Magnetic moments of V4CP2 (P-62m)

The starting structure is Materials Project mp-29634.

VASP relaxed the atoms and the lattice in PBE, with PBE PAW potentials (C, P, V_pv), a 520 eV cutoff, Gaussian smearing of 0.1 eV and 3×3×9 k-points along the computed cell's own vectors. The spins are collinear and spin–orbit coupling is left out, so no moment has an orbital part. An atom's moment is the part within a sphere round it, so the atoms' moments needn't add up to the cell's.

Computing times, on virtual CPUs of a shared server
Method | k-points | Work | Runs | Total CPU time
PBE (VASP) | 3×3×9 | 1 cell of 21 atoms, relaxed | 5 | 1.7 h
A total includes any relaxation, mostly from another method's geometry, and further runs for band edges, spin states, other properties or references, whose cells and meshes can differ.

The PBE formation energy is against the pure elements, each relaxed by the same method, and has no fitted corrections. In a test on known compounds, such values lay typically 0.05 eV per atom from measured enthalpies, and over 0.18 in one case of ten. It doesn't show whether the crystal is stable against other compounds.

Net spin moment of the 21-atom cell: PBE gives 0.00 μB
Formation energy: PBE gives −0.783 eV/atom
Volume: PBE gives 11.87 Å³ per atom

In PBE the state given has no atom with a moment of 0.1 μB or more, and no gap or one of under 0.1 eV. Its spins started with sizes of 2.5 μB on V. The crystal was first relaxed from a start with parallel spins, and two other patterns of signs were then tried at that geometry. Both ended with much the same moments as the first. An order that wasn't tried may lie lower. The relaxation kept the symmetry of the atoms and their starting spins. Any distortions of under 0.02 Å were then averaged out.

The crystal is hexagonal (P-62m). Its 21-atom cell in fractional coordinates:
a, b, c = 9.545, 9.545, 3.158 Å; α, β, γ = 90°, 90°, 120°
C 0 0.6693 0
C 0.3307 0.3307 0
C 0.6693 0 0
P 0 0 0
P 0.6667 0.3333 0.5
P 0.3333 0.6667 0.5
P 0 0.2822 0.5
P 0.7178 0.7178 0.5
P 0.2822 0 0.5
V 0.8137 0 0.5
V 0.1863 0.1863 0.5
V 0 0.8137 0.5
V 0 0.5339 0.5
V 0.4661 0.4661 0.5
V 0.5339 0 0.5
V 0.4517 0.2079 0
V 0.7921 0.2438 0
V 0.7562 0.5483 0
V 0.5483 0.7562 0
V 0.2438 0.7921 0
V 0.2079 0.4517 0

Spin moments in μB, in the same order of atoms:
PBE: 0.00 0.00 0.00 0.00 0.00 0.00 0.00 0.00 0.00 0.00 0.00 0.00 0.00 0.00 0.00 0.00 0.00 0.00 0.00 0.00 0.00

The measured lattice constant a is 9.567 Å (Boller, 1973), while PBE gives 9.545 Å. The measured lattice constant c is 3.166 Å (Boller, 1973), while PBE gives 3.158 Å.